Triclinic Y2FeCoGe4 from first principles

This crystal was modelled from Y2FeCoGe4 (Amm2) by rearranging the Fe and Co atoms into a pattern of space group P1.

Method
The geometry is from r2SCAN (our DFT code, 500 eV cutoff). Single-point runs followed with the hybrid HSE06 (our DFT code). Values from PBEsol (our DFT code) follow a separate relaxation.

Computing times, on virtual CPUs of a shared AMD EPYC server
Method | k-points | One run
r2SCAN (our DFT code) | 6×6×6 | 3.3 min on 16 CPUs
r2SCAN (GPAW) | 6×6×6 | not given
PBEsol (our DFT code) | 6×6×6 | 2.2 min on 16 CPUs
r2SCAN+rVV10 (our DFT code) | 6×6×6 | 2.4 min on 8 CPUs
HSE06 (our DFT code) | 6×6×6 | 5.7 min on 16 CPUs
One run is the wall time to compute the 24-atom cell from scratch, at fixed geometry with those k-points, plus any analysis of its bands, orbitals and charges, which differs between methods.

The properties listed below are for a state with no moment on Co or Fe. HSE06 tends to make a metal's bands too wide and its moments too large, so a GGA is often nearer to measurement. The density of states is a broadened average over interpolated bands, and can be 20% or more from the value at the Fermi level itself.

Properties
Formation energy (eV/atom): r2SCAN gives −0.518, PBEsol gives −0.652
Volume per atom (Å³): r2SCAN gives 17.62, PBEsol gives 17.28
Density of states within 0.4 eV of E_F (states/eV per atom): r2SCAN gives 0.51, HSE06 gives 0.35, PBEsol gives 0.56

It has no band gap in r2SCAN. It has none in HSE06 either.

Structure
The crystal is triclinic (P1). Its primitive cell in POSCAR format:
Y2FeCoGe4
1.0
-4.1988 4.3259 -0.0573
-4.0721 -8.5274 0.1536
4.1113 1.9633 7.8686
Fe Co Ge Y
3 3 12 6
Direct
0.1724 0.2214 0.39
0.5116 0.8852 0.3901
0.6083 0.063 0.1741
0.8731 0.5657 0.4112
0.9345 0.7236 0.1652
0.2426 0.384 0.1537
0.9493 0.3315 0.286
0.2891 0.9971 0.2846
0.6176 0.646 0.2813
0.3429 0.3314 0.6779
0.6766 0.9986 0.6777
0.027 0.6753 0.6937
0.0889 0.2732 0.8705
0.4401 0.9511 0.8864
0.7669 0.6125 0.8791
0.8281 0.9493 0.2777
0.1632 0.6199 0.2769
0.4974 0.3019 0.283
0.9923 0.0015 0.9914
0.327 0.6662 0.9937
0.6511 0.3325 0.9901
0.7886 0.2819 0.5694
0.1237 0.9463 0.5706
0.4604 0.6136 0.5708